Relaxed structures: Cd2Zn2S3Se

In Cd2Zn2S3Se, a fraction x of the Zn atoms was replaced by Be. Every composition used one cell of 8 atoms with 2 of these sites, and the atoms and the lattice relaxed.

Cd2Zn2S3Se (Amm2), relaxed in mBEEF (VASP):
{"group": "Amm2", "cell": {"a": 4.041, "b": 8.058, "c": 11.598}, "sites": [["Cd", "2a", 0, 0, 0.0037], ["Cd", "2a", 0, 0, 0.5014], ["S", "2b", 0.5, 0, 0.365], ["S", "4d", 0, 0.2491, 0.1372], ["Se", "2b", 0.5, 0, 0.861], ["Zn", "4e", 0.5, 0.2399, 0.2473]]}

Cd2BeZnS3Se (Pm), relaxed in PBEsol (our DFT code):
{"group": "Pm", "cell": {"a": 6.836, "b": 3.847, "c": 6.882, "beta": 111.1}, "sites": [["Be", "1b", 0.0076, 0.5, 0.5104], ["Cd", "1a", 0.0004, 0, 0.9862], ["Cd", "1a", 0.5025, 0, 0.5032], ["S", "1a", 0.388, 0, 0.1158], ["S", "1a", 0.8992, 0, 0.5988], ["S", "1b", 0.342, 0.5, 0.6315], ["Se", "1b", 0.8703, 0.5, 0.1589], ["Zn", "1b", 0.4899, 0.5, 0.9951]]}

Cd2BeZnS3Se (Pm), relaxed in mBEEF (VASP):
{"group": "Pm", "cell": {"a": 6.929, "b": 3.891, "c": 6.963, "beta": 111.06}, "sites": [["Be", "1b", 0.0069, 0.5, 0.5108], ["Cd", "1a", 0.003, 0, 0.9927], ["Cd", "1a", 0.5025, 0, 0.5009], ["S", "1a", 0.3888, 0, 0.1136], ["S", "1a", 0.8998, 0, 0.6033], ["S", "1b", 0.3387, 0.5, 0.6273], ["Se", "1b", 0.8702, 0.5, 0.1614], ["Zn", "1b", 0.49, 0.5, 0.99]]}

Cd2Be2S3Se (Amm2), relaxed in PBEsol (our DFT code):
{"group": "Amm2", "cell": {"a": 3.715, "b": 7.511, "c": 11.242}, "sites": [["Be", "4e", 0.5, 0.2414, 0.2472], ["Cd", "2a", 0, 0, 0.0074], ["Cd", "2a", 0, 0, 0.4997], ["S", "2b", 0.5, 0, 0.3487], ["S", "4d", 0, 0.2486, 0.65], ["Se", "2b", 0.5, 0, 0.8497]]}

Cd2Be2S3Se (Amm2), relaxed in mBEEF (VASP):
{"group": "Amm2", "cell": {"a": 3.75, "b": 7.571, "c": 11.373}, "sites": [["Be", "4e", 0.5, 0.2419, 0.2475], ["Cd", "2a", 0, 0, 0.0068], ["Cd", "2a", 0, 0, 0.4996], ["S", "2b", 0.5, 0, 0.3481], ["S", "4d", 0, 0.249, 0.6503], ["Se", "2b", 0.5, 0, 0.8499]]}
